Relaxed structures: MgZnSe2

The outermost plane of Se on both faces of a (11-20) film of MgZnSe2 was replaced by O or Te. The film has 16 atoms in its cell. They relaxed, at the in-plane lattice that an earlier step gave it.

A (11-20) film of MgZnSe2, about 8 Å thick ({110} on the underlying cubic axes), relaxed in PBEsol:
16
Lattice="7.1118 0 0 -2.3427 6.6704 0 0 0 19.1228" pbc="T T F"
Se 3.47 2.469 6.205
Se -1.106 5.906 6.435
Mg 3.777 4.843 6.953
Zn 1.465 1.531 7.054
Mg 4.643 1.713 8.324
Zn -0.092 5.091 8.467
Se -0.046 2.604 8.584
Se 2.239 5.86 8.66
Se 3.41 2.525 10.463
Se -1.218 5.939 10.539
Zn 1.079 1.756 10.655
Mg 3.471 5.048 10.799
Zn 0.293 4.866 12.069
Mg 4.949 1.508 12.169
Se 0.065 2.571 12.687
Se 2.299 5.804 12.918

A (11-20) film of MgZnSe2, about 8 Å thick ({110} on the underlying cubic axes), with O for the outermost Se, relaxed in PBEsol:
16
Lattice="7.1118 0 0 -2.3427 6.6704 0 0 0 19.7122" pbc="T T F"
Se -1.17 5.996 6.835
O 3.36 2.601 7.395
Mg 3.796 4.489 7.399
Zn 1.72 1.631 7.49
Mg 4.58 1.708 8.608
Se -0.076 2.635 8.803
Zn -0.108 5.118 8.813
Se 2.246 5.839 8.863
Se 3.418 2.504 10.85
Zn 1.063 1.782 10.899
Se -1.247 5.97 10.909
Mg 3.408 5.043 11.104
Zn 0.549 4.966 12.223
Mg 4.967 1.154 12.314
O 2.189 5.937 12.317
Se 0.002 2.661 12.878

A (11-20) film of MgZnSe2, about 8 Å thick ({110} on the underlying cubic axes), with Te for the outermost Se, relaxed in PBEsol:
16
Lattice="7.1118 0 0 -2.3427 6.6704 0 0 0 19.7122" pbc="T T F"
Te 3.505 2.45 6.2
Se -1.091 5.873 6.73
Mg 3.758 4.932 7.234
Zn 1.413 1.505 7.302
Mg 4.654 1.72 8.6
Zn -0.089 5.075 8.768
Se -0.034 2.588 8.88
Se 2.233 5.873 8.992
Se 3.404 2.538 10.72
Se -1.205 5.924 10.833
Zn 1.083 1.739 10.944
Mg 3.483 5.055 11.112
Zn 0.242 4.84 12.41
Mg 4.929 1.597 12.478
Se 0.08 2.538 12.983
Te 2.333 5.785 13.512
